Relaxed structures: BaPd2Ga

In BaPd2Ga, every Ga atom was replaced by Zn or Cd. Each began in the structure of BaPd2Ga, and the atoms and the lattice relaxed within its symmetry.

BaPd2Ga (Pmmn), relaxed in PBEsol:
{"group": "Pmmn", "origin": 2, "cell": {"a": 4.331, "b": 6.988, "c": 6.05}, "sites": [["Ba", "2a", 0.25, 0.25, 0.1406], ["Ga", "2b", 0.25, 0.75, 0.3795], ["Pd", "4e", 0.25, 0.0554, 0.626]]}

BaPd2Ga (Pmmn), relaxed in HSE06:
{"group": "Pmmn", "origin": 2, "cell": {"a": 4.4, "b": 6.994, "c": 6.195}, "sites": [["Ba", "2a", 0.25, 0.25, 0.1448], ["Ga", "2b", 0.25, 0.75, 0.3791], ["Pd", "4e", 0.25, 0.0544, 0.6263]]}

BaPd2Zn (Pmmn), relaxed in PBEsol:
{"group": "Pmmn", "origin": 2, "cell": {"a": 4.348, "b": 7.036, "c": 5.917}, "sites": [["Ba", "2a", 0.25, 0.25, 0.1356], ["Pd", "4e", 0.25, 0.0553, 0.6237], ["Zn", "2b", 0.25, 0.75, 0.3758]]}

BaPd2Zn (Pmmn), relaxed in HSE06:
{"group": "Pmmn", "origin": 2, "cell": {"a": 4.427, "b": 7.156, "c": 6.022}, "sites": [["Ba", "2a", 0.25, 0.25, 0.1406], ["Pd", "4e", 0.25, 0.056, 0.6241], ["Zn", "2b", 0.25, 0.75, 0.3775]]}

BaPd2Cd (Pmmn), relaxed in PBEsol:
{"group": "Pmmn", "origin": 2, "cell": {"a": 4.589, "b": 7.323, "c": 5.858}, "sites": [["Ba", "2a", 0.25, 0.25, 0.1423], ["Cd", "2b", 0.25, 0.75, 0.3489], ["Pd", "4e", 0.25, 0.0562, 0.6171]]}

BaPd2Cd (Pmmn), relaxed in HSE06:
{"group": "Pmmn", "origin": 2, "cell": {"a": 4.656, "b": 7.437, "c": 5.987}, "sites": [["Ba", "2a", 0.25, 0.25, 0.1485], ["Cd", "2b", 0.25, 0.75, 0.3527], ["Pd", "4e", 0.25, 0.0558, 0.6208]]}

BaPd2Cd (Pmmn), held on the lattice of BaPd2Ga, relaxed in r2SCAN:
{"group": "Pmmn", "origin": 2, "cell": {"a": 4.366, "b": 7.035, "c": 6.163}, "sites": [["Ba", "2a", 0.25, 0.25, 0.15], ["Cd", "2b", 0.25, 0.75, 0.3266], ["Pd", "4e", 0.25, 0.0406, 0.6311]]}

BaPd2Cd (Pmmn), held on the lattice of BaPd2Ga, relaxed in PBEsol:
{"group": "Pmmn", "origin": 2, "cell": {"a": 4.331, "b": 6.988, "c": 6.05}, "sites": [["Ba", "2a", 0.25, 0.25, 0.1507], ["Cd", "2b", 0.25, 0.75, 0.3219], ["Pd", "4e", 0.25, 0.0397, 0.6317]]}

BaPd2Cd (Pmmn), held on the lattice of BaPd2Ga, relaxed in HSE06:
{"group": "Pmmn", "origin": 2, "cell": {"a": 4.399, "b": 6.996, "c": 6.197}, "sites": [["Ba", "2a", 0.25, 0.25, 0.1529], ["Cd", "2b", 0.25, 0.75, 0.3282], ["Pd", "4e", 0.25, 0.0398, 0.634]]}
